Relaxed structures: Nb2Se

In Nb2Se, a fraction x of the Se atoms was replaced by Te. Every composition used one cell of 12 atoms with 4 of these sites, and the atoms and the lattice relaxed.

Nb2Se (P4/nmm), relaxed in r2SCAN+D3(BJ) (our DFT code):
{"group": "P4/nmm", "origin": 2, "cell": {"a": 3.379, "c": 9.883}, "sites": [["Nb", "2c", 0.25, 0.25, 0.0763], ["Nb", "2c", 0.25, 0.25, 0.7551], ["Se", "2c", 0.25, 0.25, 0.3622]]}

Nb2Se (P4/nmm), relaxed in LDA (VASP):
{"group": "P4/nmm", "origin": 2, "cell": {"a": 3.356, "c": 9.698}, "sites": [["Nb", "2c", 0.25, 0.25, 0.248], ["Nb", "2c", 0.25, 0.25, 0.9234], ["Se", "2c", 0.25, 0.25, 0.6323]]}

Nb2Se (P4/nmm), relaxed in r2SCAN+D3(BJ)-ATM (our DFT code):
{"group": "P4/nmm", "origin": 2, "cell": {"a": 3.385, "c": 9.993}, "sites": [["Nb", "2c", 0.25, 0.25, 0.0755], ["Nb", "2c", 0.25, 0.25, 0.7579], ["Se", "2c", 0.25, 0.25, 0.3586]]}

Nb2Se (P4/nmm), relaxed in SCAN+rVV10 (VASP):
{"group": "P4/nmm", "origin": 2, "cell": {"a": 3.378, "c": 9.987}, "sites": [["Nb", "2c", 0.25, 0.25, 0.242], ["Nb", "2c", 0.25, 0.25, 0.9246], ["Se", "2c", 0.25, 0.25, 0.6412]]}

Nb2Se (P4/nmm), relaxed in HSE06+D3(BJ) (our DFT code):
{"group": "P4/nmm", "origin": 2, "cell": {"a": 3.329, "c": 9.35}, "sites": [["Nb", "2c", 0.25, 0.25, 0.2592], ["Nb", "2c", 0.25, 0.25, 0.919], ["Se", "2c", 0.25, 0.25, 0.6218]]}

Nb2Se (P4/nmm), relaxed in optB88-vdW (CP2K):
{"group": "P4/nmm", "origin": 2, "cell": {"a": 3.415, "c": 10.203}, "sites": [["Nb", "2c", 0.25, 0.25, 0.2374], ["Nb", "2c", 0.25, 0.25, 0.9264], ["Se", "2c", 0.25, 0.25, 0.6431]]}

Nb8TeSe3 (I4mm), relaxed in rVV10 (our DFT code):
{"group": "I4mm", "cell": {"a": 4.87, "c": 20.907}, "sites": [["Nb", "2a", 0, 0, 0.133], ["Nb", "2a", 0, 0, 0.2845], ["Nb", "2a", 0, 0, 0.6331], ["Nb", "2a", 0, 0, 0.7864], ["Nb", "4b", 0, 0.5, 0.2128], ["Nb", "4b", 0, 0.5, 0.3641], ["Se", "2a", 0, 0, 0.4201], ["Se", "4b", 0, 0.5, 0.0752], ["Te", "2a", 0, 0, 0.9387]]}

Nb8TeSe3 (I4mm), relaxed in r2SCAN+D3(BJ)-ATM (our DFT code):
{"group": "I4mm", "cell": {"a": 4.815, "c": 20.632}, "sites": [["Nb", "2a", 0, 0, 0.1322], ["Nb", "2a", 0, 0, 0.2846], ["Nb", "2a", 0, 0, 0.6323], ["Nb", "2a", 0, 0, 0.7866], ["Nb", "4b", 0, 0.5, 0.2126], ["Nb", "4b", 0, 0.5, 0.3648], ["Se", "2a", 0, 0, 0.4192], ["Se", "4b", 0, 0.5, 0.0762], ["Te", "2a", 0, 0, 0.9379]]}

Nb4TeSe (Imma), relaxed in rVV10 (our DFT code):
{"group": "Imma", "cell": {"a": 4.883, "b": 4.905, "c": 21.531}, "sites": [["Nb", "4e", 0, 0.25, 0.1386], ["Nb", "4e", 0, 0.25, 0.2843], ["Nb", "4e", 0, 0.25, 0.6387], ["Nb", "4e", 0, 0.25, 0.7865], ["Se", "4e", 0, 0.25, 0.4155], ["Te", "4e", 0, 0.25, 0.9338]]}

Nb4TeSe (Imma), relaxed in LDA (VASP):
{"group": "Imma", "cell": {"a": 4.778, "b": 4.804, "c": 20.833}, "sites": [["Nb", "4e", 0, 0.25, 0.2154], ["Nb", "4e", 0, 0.25, 0.3634], ["Nb", "4e", 0, 0.25, 0.7133], ["Nb", "4e", 0, 0.25, 0.8634], ["Se", "4e", 0, 0.25, 0.0827], ["Te", "4e", 0, 0.25, 0.5643]]}

Nb4TeSe (Imma), relaxed in r2SCAN+D3(BJ)-ATM (our DFT code):
{"group": "Imma", "cell": {"a": 4.83, "b": 4.852, "c": 21.291}, "sites": [["Nb", "4e", 0, 0.25, 0.2159], ["Nb", "4e", 0, 0.25, 0.3617], ["Nb", "4e", 0, 0.25, 0.7134], ["Nb", "4e", 0, 0.25, 0.8616], ["Se", "4e", 0, 0.25, 0.086], ["Te", "4e", 0, 0.25, 0.5673]]}

Nb4TeSe (Imma), relaxed in SCAN+rVV10 (VASP):
{"group": "Imma", "cell": {"a": 4.816, "b": 4.843, "c": 21.185}, "sites": [["Nb", "4e", 0, 0.25, 0.1378], ["Nb", "4e", 0, 0.25, 0.2843], ["Nb", "4e", 0, 0.25, 0.6379], ["Nb", "4e", 0, 0.25, 0.7869], ["Se", "4e", 0, 0.25, 0.4149], ["Te", "4e", 0, 0.25, 0.9331]]}

Nb4TeSe (Imma), relaxed in HSE06+D3(BJ) (our DFT code):
{"group": "Imma", "cell": {"a": 4.74, "b": 4.783, "c": 19.86}, "sites": [["Nb", "4e", 0, 0.25, 0.2133], ["Nb", "4e", 0, 0.25, 0.3685], ["Nb", "4e", 0, 0.25, 0.7118], ["Nb", "4e", 0, 0.25, 0.869], ["Se", "4e", 0, 0.25, 0.075], ["Te", "4e", 0, 0.25, 0.5591]]}

Nb4TeSe (Imma), relaxed in optB88-vdW (CP2K):
{"group": "Imma", "cell": {"a": 4.873, "b": 4.89, "c": 21.726}, "sites": [["Nb", "4e", 0, 0.25, 0.1403], ["Nb", "4e", 0, 0.25, 0.2857], ["Nb", "4e", 0, 0.25, 0.6402], ["Nb", "4e", 0, 0.25, 0.7835], ["Se", "4e", 0, 0.25, 0.9134], ["Te", "4e", 0, 0.25, 0.4325]]}

Nb8Te3Se (I4mm), relaxed in rVV10 (our DFT code):
{"group": "I4mm", "cell": {"a": 4.933, "c": 21.659}, "sites": [["Nb", "2a", 0, 0, 0.142], ["Nb", "2a", 0, 0, 0.2846], ["Nb", "2a", 0, 0, 0.6421], ["Nb", "2a", 0, 0, 0.7871], ["Nb", "4b", 0, 0.5, 0.2156], ["Nb", "4b", 0, 0.5, 0.361], ["Se", "2a", 0, 0, 0.4144], ["Te", "2a", 0, 0, 0.9323], ["Te", "4b", 0, 0.5, 0.0722]]}

Nb8Te3Se (I4mm), relaxed in r2SCAN+D3(BJ)-ATM (our DFT code):
{"group": "I4mm", "cell": {"a": 4.881, "c": 21.37}, "sites": [["Nb", "2a", 0, 0, 0.1415], ["Nb", "2a", 0, 0, 0.2845], ["Nb", "2a", 0, 0, 0.6415], ["Nb", "2a", 0, 0, 0.7872], ["Nb", "4b", 0, 0.5, 0.2155], ["Nb", "4b", 0, 0.5, 0.3616], ["Se", "2a", 0, 0, 0.4133], ["Te", "2a", 0, 0, 0.9314], ["Te", "4b", 0, 0.5, 0.0732]]}

Nb2Te (P4/nmm), relaxed in SCAN+rVV10 (VASP):
{"group": "P4/nmm", "origin": 2, "cell": {"a": 3.463, "c": 10.707}, "sites": [["Nb", "2c", 0.25, 0.25, 0.2175], ["Nb", "2c", 0.25, 0.25, 0.9297], ["Te", "2c", 0.25, 0.25, 0.6478]]}

Nb2Te (P4/nmm), relaxed in optB88-vdW (CP2K):
{"group": "P4/nmm", "origin": 2, "cell": {"a": 3.514, "c": 10.988}, "sites": [["Nb", "2c", 0.25, 0.25, 0.0682], ["Nb", "2c", 0.25, 0.25, 0.7882], ["Te", "2c", 0.25, 0.25, 0.3492]]}
